Relaxed structures: WMoN2

One point defect at a time was put into WMoN2: N vacancy (site 2 of 4); N vacancy (site 3 of 4). The perfect cell has 32 atoms. Its lattice was held, and the atoms relaxed.

A neutral N vacancy (site 2 of 4) in WMoN2 (P3m1), 32-atom cell, relaxed in PBE (VASP):
{"group": "P3m1", "cell": {"a": 5.722, "c": 11.521}, "sites": [["Mo", "1a", 0, 0, 0.5034], ["Mo", "1a", 0, 0, 0.7485], ["Mo", "3d", 0.0031, 0.5015, 0.5025], ["Mo", "3d", 0.5004, 0.0007, 0.7466], ["N", "1b", "1/3", "2/3", 0.8646], ["N", "1c", "2/3", "1/3", 0.1302], ["N", "1c", "2/3", "1/3", 0.3702], ["N", "3d", 0.1664, 0.3328, 0.1321], ["N", "3d", 0.1676, 0.3352, 0.371], ["N", "3d", 0.3302, 0.1651, 0.8719], ["N", "3d", 0.3352, 0.1676, 0.6281], ["W", "1a", 0, 0, 0.2528], ["W", "1a", 0, 0, 0.999], ["W", "3d", 0.0014, 0.5007, 0.9972], ["W", "3d", 0.5, 0.0001, 0.2516]]}

A neutral N vacancy (site 3 of 4) in WMoN2 (P3m1), 32-atom cell, relaxed in PBE (VASP):
{"group": "P3m1", "cell": {"a": 5.722, "c": 11.521}, "sites": [["Mo", "1c", "2/3", "1/3", 0.5013], ["Mo", "1c", "2/3", "1/3", 0.7488], ["Mo", "3d", 0.1667, 0.3334, 0.5032], ["Mo", "3d", 0.1669, 0.3338, 0.7508], ["N", "1a", 0, 0, 0.6349], ["N", "1b", "1/3", "2/3", 0.1292], ["N", "1b", "1/3", "2/3", 0.3698], ["N", "3d", 0.0019, 0.5009, 0.8713], ["N", "3d", 0.3317, 0.1659, 0.1299], ["N", "3d", 0.3335, 0.1668, 0.3685], ["N", "3d", 0.5017, 0.0034, 0.6277], ["W", "1c", "2/3", "1/3", 0.25], ["W", "1c", "2/3", "1/3", 0.9965], ["W", "3d", 0.1644, 0.3288, 0.997], ["W", "3d", 0.1668, 0.3336, 0.251]]}
